Computed properties of LaAuAs (P3m1)

The starting structure is a calculated one from the Alexandria database (agm003158801).

The geometry is from PBEsol (our DFT code, 420 eV cutoff) under symmetry constraints.

Computing times, on virtual CPUs of a shared Intel Xeon server
Method | k-points | One run
PBEsol (our DFT code) | 9×9×9 | 47 s on 1 CPU
r2SCAN (our DFT code) | 9×9×9 | 73 s on 1 CPU
MS-B86bl (VASP) | 9×9×9 | not given
HSE06 (our DFT code) | 7×7×7 | 83 s on 2 CPUs
HISS+SOC (our DFT code) | 7×7×7 | 3.2 min on 8 CPUs
RPA@r2SCAN (VASP) | n/a | not given
One run is the wall time to compute the 3-atom cell from scratch, at fixed geometry with those k-points, plus any analysis of its bands, orbitals and charges, which differs between methods. The RPA's time for a cell covers about twenty starts of its program, on the primitive cell and several k-meshes, which count as one run.

The plasma energy is the unscreened one, from the bands' slopes on the Fermi surface, which was sampled on a fine grid of its own, and not on the k-mesh. It is not the plasmon's energy, which is shifted by transitions between bands. Among metals that have been measured, Drude fits to optical data mostly come within 10% of such values for simple and noble metals. They are up to about 40% lower for transition metals and their compounds, and lower still for strongly correlated ones. The mean over directions is a root mean square. Spin-orbit coupling can matter with Au: in tests on metals with 5d elements, it lowered the plasma energy by 5% typically and 17% at most. The product ρλ of resistivity and mean free path follows from the Fermi surface alone, which was sampled on a fine grid of its own, and not on the k-mesh. It assumes one mean free path λ for all electrons, and gives neither ρ nor λ by itself. The smaller it is, the less resistivity a thin film's or wire's surfaces add. As a guide to real films it is rough: among metals that have been measured, fits to resistivity against thickness match it for some, and are larger for most, at times tenfold. The mean over directions is a harmonic one. Spin-orbit coupling can matter with Au: in tests on W and Pt, it raised ρλ by 10 to 25%.

The crystal is trigonal (P3m1). Its primitive cell in POSCAR format:
LaAuAs
1.0
4.3858 0 0
-2.1929 3.7982 0
0 0 4.154
As La Au
1 1 1
Direct
0.6667 0.3333 0.5267
0 0 0.9989
0.3333 0.6667 0.4653

Formation energy (eV/atom): PBEsol gives −1.004
Volume per atom (Å³): PBEsol gives 23.07
Drude plasma energy (mean over directions), in eV: PBEsol gives 3.48
Resistivity times mean free path, ρλ (mean over directions), in 10⁻¹⁶ Ω m²: PBEsol gives 16.3

It has no band gap in PBEsol. It has none in HSE06 or HISS+SOC either.

At 0 K, PBEsol finds an imaginary vibration in a supercell of 144 atoms, which may only come from too few k-points, though PBEsol in the program GPAW finds no imaginary vibration at the zone centre. The machine-learned potential SevenNet-0 relaxes the crystal into a higher symmetry, or very nearly so. The RPA's numerical error is about 5 meV per atom in a crystal with a clear gap and 15 in one without, or at times three times that, so it doesn't resolve smaller differences. In RPA@r2SCAN (VASP), at the PBEsol geometry and so with some strain energy, this crystal's formation energy from the elements is −0.998 eV/atom.